Relaxed structures: InP

In strained InP, one P atom in 16 was replaced by Se or Sn. All runs used one cell of 32 atoms, in which the atoms and the lattice normal to the strained plane relaxed.

InP (Imm2), under -1.2% of biaxial strain in the (110) plane, relaxed in PBE (VASP):
{"group": "Imm2", "cell": {"a": 4.155, "b": 4.254, "c": 5.876}, "sites": [["In", "2b", 0, 0.5, 0.752], ["P", "2a", 0, 0, 0.998]]}

Se substituting for P in InP (Imm2), under -1.2% of biaxial strain in the (110) plane, 1 in 16, relaxed in PBE (VASP):
{"group": "Fmm2", "cell": {"a": 16.619, "b": 17.302, "c": 11.751}, "sites": [["In", "8c", 0, 0.1241, 0.6224], ["In", "8c", 0, 0.1336, 0.1305], ["In", "8d", 0.1244, 0, 0.3737], ["In", "8d", 0.1326, 0, 0.8654], ["In", "16e", 0.1259, 0.2499, 0.3738], ["In", "16e", 0.2498, 0.1255, 0.6225], ["P", "4a", 0, 0, 0.5016], ["P", "8b", 0.25, 0.25, 0.0022], ["P", "8c", 0, 0.248, 0.5], ["P", "8d", 0.2491, 0, 0.5031], ["P", "16e", 0.1248, 0.126, 0.7511], ["P", "16e", 0.1263, 0.1249, 0.2529], ["Se", "4a", 0, 0, 0.0026]]}

Sn substituting for P in InP (Imm2), under -1.2% of biaxial strain in the (110) plane, 1 in 16, relaxed in PBE (VASP):
{"group": "Fmm2", "cell": {"a": 16.619, "b": 17.244, "c": 11.751}, "sites": [["In", "8c", 0, 0.1231, 0.624], ["In", "8c", 0, 0.1338, 0.1301], ["In", "8d", 0.1233, 0, 0.3725], ["In", "8d", 0.1322, 0, 0.8654], ["In", "16e", 0.1258, 0.249, 0.8751], ["In", "16e", 0.2488, 0.1253, 0.1219], ["P", "4a", 0, 0, 0.5017], ["P", "8b", 0.25, 0.25, 0.0021], ["P", "8c", 0, 0.2463, 0.5014], ["P", "8d", 0.2474, 0, 0.5011], ["P", "16e", 0.1263, 0.1265, 0.2544], ["P", "16e", 0.1265, 0.1262, 0.7488], ["Sn", "4a", 0, 0, 0.0043]]}
